Monoclinic LiIn2S3I from first principles

LiIn2S3I was built from AgIn2Se3I (Cm) by replacing Ag by Li, then replacing Se by S.

How was it computed?
HSE06: hybrid DFT (VASP), gave the structure
r2SCAN: meta-GGA DFT (VASP), relaxed for itself
PET-OMAD-S: machine-learned potential, relaxed for itself
rSCAN: meta-GGA DFT (VASP), at the HSE06 geometry

Computing times, on virtual CPUs of a shared Intel Xeon server
Method | k-points | One run
HSE06 (VASP) | 4×4×2 | 8.7 min on 16 CPUs
r2SCAN (VASP) | 6×6×4 | 4.3 min on 2 CPUs
rSCAN (VASP) | 6×6×4 | 10 min on 1 CPU
MGGAC (VASP) | 6×6×4 | 11 min on 2 CPUs
HSE12s (VASP) | 4×4×2 | 3.1 min on 16 CPUs
PET-OMAD-S | n/a | under 1 s on 1 CPU
One run is the wall time to compute the 7-atom cell from scratch, at fixed geometry with those k-points, plus any analysis of its bands, orbitals and charges, which differs between methods. Semilocal runs correct the energies, forces and stresses of HSE06 (VASP) for a coarse k-mesh, and a single run's time leaves them out.

Spin-orbit coupling is left out of the properties listed below, though the crystal holds I. The formation energy's elemental references include the I2 molecule and the S8 molecule. The HSE06 k-mesh is coarse, which can put its gap about 0.05 eV off.

What does the calculation predict?
Property | Method and value
Band gap (eV) | HSE06 gives 2.34, r2SCAN gives 1.74, rSCAN gives 1.72
Formation energy (eV/atom) | HSE06 gives −0.872, r2SCAN gives −0.964, PET-OMAD-S gives −0.779
Volume per atom (Å³) | HSE06 gives 27.72, r2SCAN gives 27.45, PET-OMAD-S gives 26.53
Bulk modulus (GPa) | PET-OMAD-S gives 24
Harmonic-mean electron mass (m_e) | HSE06 gives 0.289, r2SCAN gives 0.288, rSCAN gives 0.288

In HSE06 the gap is nearly direct; the valence edge is mainly I p; the conduction edge is mainly In s, S p and S s.

What is known of its stability?
At 0 K, PET-OMAD-S finds no imaginary vibration in a supercell of 56 atoms.

Where are the atoms?
Monoclinic, Cm (No. 8), with a = 13.587 Å, b = 3.996 Å, c = 7.240 Å, β = 99.2°
S 2a (0.4432, 0, 0.785), 2a (0.6948, 0, 0.526), 2a (0.9504, 0, 0.297)
Li 2a (0.9927, 0, 0.979)
In 2a (0.2605, 0, 0.713), 2a (0.5049, 0, 0.479)
I 2a (0.1989, 0, 0.052)

Li has 1 I at 2.77 and 3 S at 2.46 to 2.47 Å.